Monoclinic AlTaCl8 from first principles

AlTaCl8 was modelled from InTaCl8 (P2; itself made from HfCl4 by substitution) by replacing In by Al.

We optimised the atoms and lattice with plane-wave PBE+D3(BJ) in GPAW, keeping the symmetry. We then ran the hybrid PBEsol0 (VASP) and LAK (VASP) on the result. For comparison we relaxed it with the machine-learned potential PET-OMat-S+D3(BJ).

Computing times, on virtual CPUs of a shared server
Method | k-points | One run
PBE+D3(BJ) (GPAW) | 4×3×4 | 4.3 min on 2 CPUs
LAK (VASP) | 4×3×4 | not given
PBEsol0 (VASP) | 2×2×2 | not given
PET-OMat-S+D3(BJ) | n/a | under 1 s on 1 CPU
One run is the wall time to compute the 10-atom cell from scratch, at fixed geometry with those k-points, plus any analysis of its bands, orbitals and charges, which differs between methods.

data_AlTaCl8
_symmetry_space_group_name_H-M 'P2'
_symmetry_Int_Tables_number 3
_cell_length_a 5.671
_cell_length_b 8.083
_cell_length_c 6.033
_cell_angle_alpha 90
_cell_angle_beta 92.43
_cell_angle_gamma 90
loop_
_atom_site_label
_atom_site_fract_x
_atom_site_fract_y
_atom_site_fract_z
Cl1 0.2611 0.5791 0.3118
Cl2 0.1964 0.8542 0.7514
Cl3 0.2633 0.1532 0.3149
Cl4 0.7384 0.3826 0.2064
Al1 0 0.7264 0.5
Ta1 0.5 0.3354 0.5

Ta has 6 Cl at 2.26 to 2.62 Å; Al has 4 Cl at 2.11 to 2.25 Å.

Band gap (eV): PBE+D3(BJ) gives 2.67, PBEsol0 gives 4.61, LAK gives 3.15
Formation energy (eV/atom): PBE+D3(BJ) gives −1.504, PET-OMat-S+D3(BJ) gives −1.683
Volume per atom (Å³): PBE+D3(BJ) gives 27.63, PET-OMat-S+D3(BJ) gives 28.14
Bulk modulus (GPa): PET-OMat-S+D3(BJ) gives 7

In PBE+D3(BJ) the gap is nearly direct; the valence edge is mainly Cl p; the conduction edge is mainly Ta d.

At 0 K, PET-OMat-S+D3(BJ) finds no imaginary vibration in a supercell of 80 atoms.